Relaxed structures: TiSi2C3

A uniaxial stress strained TiSi2C3 along [001]. Positive strain is tensile. Indices refer to the conventional cell of the ordered crystal (I-4m2). The atoms and the rest of the lattice relaxed, so that the only stress is the imposed one.

TiSi2C3 (I-4m2), relaxed in r2SCAN (VASP):
{"group": "I-4m2", "cell": {"a": 3.151, "c": 13.613}, "sites": [["C", "2a", 0, 0, 0], ["C", "4e", 0, 0, 0.3431], ["Si", "4f", 0, 0.5, 0.5799], ["Ti", "2c", 0, 0.5, 0.25]]}

TiSi2C3 (I-4m2), -0.75% uniaxial strain along [001], relaxed in r2SCAN (VASP):
{"group": "I-4m2", "cell": {"a": 3.158, "c": 13.511}, "sites": [["C", "2a", 0, 0, 0], ["C", "4e", 0, 0, 0.3431], ["Si", "4f", 0, 0.5, 0.58], ["Ti", "2c", 0, 0.5, 0.25]]}

TiSi2C3 (I-4m2), -0.75% uniaxial strain along [001], relaxed in PBEsol (Quantum ESPRESSO):
{"group": "I-4m2", "cell": {"a": 3.151, "c": 13.478}, "sites": [["C", "2a", 0, 0, 0], ["C", "4e", 0, 0, 0.3425], ["Si", "4f", 0, 0.5, 0.5803], ["Ti", "2c", 0, 0.5, 0.25]]}

TiSi2C3 (I-4m2), -0.75% uniaxial strain along [001], relaxed in LDA (GPAW):
{"group": "I-4m2", "cell": {"a": 3.134, "c": 13.399}, "sites": [["C", "2a", 0, 0, 0], ["C", "4e", 0, 0, 0.3423], ["Si", "4f", 0, 0.5, 0.5804], ["Ti", "2c", 0, 0.5, 0.25]]}

TiSi2C3 (I-4m2), +0.75% uniaxial strain along [001], relaxed in r2SCAN (VASP):
{"group": "I-4m2", "cell": {"a": 3.145, "c": 13.715}, "sites": [["C", "2a", 0, 0, 0], ["C", "4e", 0, 0, 0.3431], ["Si", "4f", 0, 0.5, 0.5798], ["Ti", "2c", 0, 0.5, 0.25]]}

TiSi2C3 (I-4m2), +0.75% uniaxial strain along [001], relaxed in PBEsol (Quantum ESPRESSO):
{"group": "I-4m2", "cell": {"a": 3.136, "c": 13.682}, "sites": [["C", "2a", 0, 0, 0], ["C", "4e", 0, 0, 0.3425], ["Si", "4f", 0, 0.5, 0.5801], ["Ti", "2c", 0, 0.5, 0.25]]}

TiSi2C3 (I-4m2), +0.75% uniaxial strain along [001], relaxed in LDA (GPAW):
{"group": "I-4m2", "cell": {"a": 3.119, "c": 13.601}, "sites": [["C", "2a", 0, 0, 0], ["C", "4e", 0, 0, 0.3423], ["Si", "4f", 0, 0.5, 0.5802], ["Ti", "2c", 0, 0.5, 0.25]]}

TiSi2C3 (I-4m2), +1.5% uniaxial strain along [001], relaxed in r2SCAN (VASP):
{"group": "I-4m2", "cell": {"a": 3.138, "c": 13.817}, "sites": [["C", "2a", 0, 0, 0], ["C", "4e", 0, 0, 0.3432], ["Si", "4f", 0, 0.5, 0.5798], ["Ti", "2c", 0, 0.5, 0.25]]}

TiSi2C3 (I-4m2), +1.5% uniaxial strain along [001], relaxed in PBEsol (Quantum ESPRESSO):
{"group": "I-4m2", "cell": {"a": 3.129, "c": 13.784}, "sites": [["C", "2a", 0, 0, 0], ["C", "4e", 0, 0, 0.3426], ["Si", "4f", 0, 0.5, 0.58], ["Ti", "2c", 0, 0.5, 0.25]]}

TiSi2C3 (I-4m2), +1.5% uniaxial strain along [001], relaxed in LDA (GPAW):
{"group": "I-4m2", "cell": {"a": 3.112, "c": 13.702}, "sites": [["C", "2a", 0, 0, 0], ["C", "4e", 0, 0, 0.3424], ["Si", "4f", 0, 0.5, 0.5802], ["Ti", "2c", 0, 0.5, 0.25]]}

TiSi2C3 (I-4m2), +1.5% uniaxial strain along [001], other dimensions held, relaxed in r2SCAN (VASP):
{"group": "I-4m2", "cell": {"a": 3.151, "c": 13.817}, "sites": [["C", "2a", 0, 0, 0], ["C", "4e", 0, 0, 0.3431], ["Si", "4f", 0, 0.5, 0.5798], ["Ti", "2c", 0, 0.5, 0.25]]}

TiSi2C3 (I-4m2), +1.5% uniaxial strain along [001], other dimensions held, relaxed in PBEsol (Quantum ESPRESSO):
{"group": "I-4m2", "cell": {"a": 3.143, "c": 13.784}, "sites": [["C", "2a", 0, 0, 0], ["C", "4e", 0, 0, 0.3425], ["Si", "4f", 0, 0.5, 0.5801], ["Ti", "2c", 0, 0.5, 0.25]]}

TiSi2C3 (I-4m2), +1.5% uniaxial strain along [001], other dimensions held, relaxed in LDA (GPAW):
{"group": "I-4m2", "cell": {"a": 3.126, "c": 13.702}, "sites": [["C", "2a", 0, 0, 0], ["C", "4e", 0, 0, 0.3423], ["Si", "4f", 0, 0.5, 0.5802], ["Ti", "2c", 0, 0.5, 0.25]]}
